Computed properties of Sb2GaP3 (Imm2)

Sb2GaP3 was derived from In2GaP3 (Imm2; itself made from InP by substitution) by replacing In by Sb.

PBEsol: plane-wave DFT (VASP), gave the structure

Computing times, on virtual CPUs of a shared server
Method | k-points | One run
PBEsol (VASP) | 10×10×10 | not given
r2SCAN (GPAW) | 10×10×10 | 10 min on 8 CPUs
One run is the wall time to compute the 6-atom cell from scratch, at fixed geometry with those k-points, plus any analysis of its bands, orbitals and charges, which differs between methods.

The cell's proportions changed by 81% as it relaxed. The formation energy's elemental references include orthorhombic P.

Property | PBEsol
Formation energy (eV/atom) | 0.031
Volume per atom (Å³) | 21.23
Bulk modulus (GPa) | 28
Shear modulus (GPa) | 27
Highest TO phonon at Γ (cm⁻¹) | 310

It has no band gap in PBEsol. Local-orbital PBE in the program CP2K has no result, as it relaxes the crystal to another structure. Local-orbital vdW-DF2 in the program SIESTA has no result, as it relaxes the crystal to another structure.

At 0 K, PBEsol finds no imaginary vibration at the zone centre. In PBEsol it is unstable against its elements.

The crystal is orthorhombic (Imm2). Its primitive cell in fractional coordinates:
a, b, c = 3.881, 4.144, 8.412 Å; α, β, γ = 75.74°, 103.34°, 90°
P 0.5 0.3039 0
P 0.8466 0.9828 0.6931
P 0.1534 0.6759 0.3069
Ga 0 0.9656 0
Sb 0.3369 0.5741 0.6738
Sb 0.6631 0.2478 0.3262

Ga has 4 P at 2.39 to 2.49 Å; Sb has 6 P at 2.61 to 3.10 Å.